Monoclinic KGdPdO3 from first principles

The starting structure is Materials Project mp-555331.

Method
VASP relaxed the atoms and the lattice in PBE+U, with PBE PAW potentials (O, K_sv, Pd, Gd), a 520 eV cutoff, Gaussian smearing of 0.05 eV, U = 6 eV on Gd f and 6×6×3 k-points along the computed cell's own vectors. The spins are collinear and spin–orbit coupling is left out, so no moment has an orbital part. An atom's moment is the part within a sphere round it, so the atoms' moments needn't add up to the cell's. In a test, a search of spin orders like the one below ended with antiparallel spins for three in four known antiferromagnets, and with parallel ones for seven in eight ferromagnets.

Computing times, on virtual CPUs of a shared server
Method | k-points | Work | Runs | Total CPU time
PBE+U (VASP) | 6×6×3 | 1 cell of 12 atoms, relaxed | 6 | 18 h
A total includes any relaxation, mostly from another method's geometry, and further runs for band edges, spin states, other properties or references, whose cells and meshes can differ.

The PBE+U formation energy is against the pure elements, each relaxed by the same method. It includes the fitted corrections of Wang et al. (2021) that the Materials Project uses: −0.687 eV for each O. In a test on known compounds, such values lay typically 0.05 eV per atom from measured enthalpies, and over 0.18 in one case of ten. It doesn't show whether the crystal is stable against other compounds.

Structure
The crystal is monoclinic, C2/m (No. 12), with a = 13.155 Å, b = 3.929 Å, c = 7.519 Å, β = 104.5°. These and the sites are of the conventional cell, and the computed one has 12 atoms.

Element | Site | Position | Spin moment in PBE+U (μB)
O | 4i | 0.8291, 0, 0.1304 | −0.02
O | 4i | 0.1527, 0, 0.2711 | −0.02
O | 4i | 0.4933, 0, 0.1838 | −0.01
K | 4i | 0.3561, 0, 0.4357 | 0.00
Pd | 4i | 0.0074, 0, 0.7767 | 0.00
Gd | 4i | 0.6500, 0, 0.0766 | 6.84

Results
Net spin moment of the 12-atom cell: PBE+U gives 14.00 μB
Formation energy: PBE+U gives −2.311 eV/atom
Volume: PBE+U gives 15.67 Å³ per atom

In PBE+U the state given has parallel spins, and a gap at the computed k-points. Its spins started with sizes of 7 μB on Gd. The crystal was first relaxed from a start with parallel spins, and two other patterns of signs were then tried at that geometry. The first state is the one given. The nearest other had antiparallel spins that cancel, and lay within 1 meV per atom of Gd of it, above or below. So small a difference leaves the true order open. The relaxation kept the symmetry of the atoms and their starting spins. Any distortions of under 0.02 Å were then averaged out.